Computed properties of In2Ga5Sb7 (R3m)

This crystal was modelled from In2Ga5P7 (R3m; itself made from GaP by substitution) by replacing P by Sb.

How was it computed?
Structure relaxed by r2SCAN in our DFT code. Also run on that structure: the hybrid HSE06 (our DFT code).

Computing times, on virtual CPUs of a shared AMD EPYC server
Method | k-points | One run
r2SCAN (our DFT code) | 7×7×7 | 2.5 min on 2 CPUs
TM (VASP) | 7×7×7 | not given
HSE06 (our DFT code) | 4×4×4 | 72 s on 6 CPUs
PBE0 (our DFT code) | 4×4×4 | 93 s on 6 CPUs
One run is the wall time to compute the 14-atom cell from scratch, at fixed geometry with those k-points, plus any analysis of its bands, orbitals and charges, which differs between methods.

Spin-orbit coupling is left out of the properties listed below, though the crystal holds Sb. For the thermal conductivity, force constants were fitted to randomly displaced supercells, with k-meshes of their own, for the phonons' Boltzmann equation with three-phonon, four-phonon and isotope scattering. The crystal is perfect, ordered and at its 0 K volume, and conduction and scattering by electrons are left out. With r2SCAN or PBEsol, half of about 90 measured crystals came within a fifth and nine in ten within a factor of 2, not counting the softest and most anharmonic, for which no value is given. Where a gap was too narrow for Born charges, long-range dipole forces are left out, which in tests changed a value by up to about 10%. A random alloy can conduct several times less than an ordered one, and tens of times less if its masses differ widely. A learned potential lacks long-range dipole forces, and is typically 10 to 25% from DFT.

Where are the atoms?
The crystal is trigonal, R3m (No. 160, hexagonal axes), with a = 4.422 Å, c = 76.010 Å. Its sites are Sb 3a (0, 0, 0.0357), 3a (0, 0, 0.7486), 3a (0, 0, 0.4613), 3a (0, 0, 0.1793), 3a (0, 0, 0.8920), 3a (0, 0, 0.6100), 3a (0, 0, 0.3229); Ga 3a (0, 0, 0.0007), 3a (0, 0, 0.7136), 3a (0, 0, 0.4264), 3a (0, 0, 0.8571), 3a (0, 0, 0.2879); In 3a (0, 0, 0.1420), 3a (0, 0, 0.5728).

What does the calculation predict?
Property | r2SCAN | HSE06
Band gap (eV) | 0.00 | 0.29
Formation energy (eV/atom) | −0.215 | n/a
Volume per atom (Å³) | 30.65 | n/a
Mean lattice thermal conductivity at 300 K (W/(m K)) | 13.5 | n/a

It has no band gap in r2SCAN. PBE0 typically makes a semiconductor's gap 0.5 eV too wide. The hybrid PBE0 in our DFT code disagrees on the band gap, giving 0.84 eV. The machine-learned potential PET-OMAD-S disagrees on the mean lattice thermal conductivity at 300 K, giving 8.9 W/(m K).

What is known of its stability?
At 0 K, r2SCAN finds no imaginary vibration at the zone centre.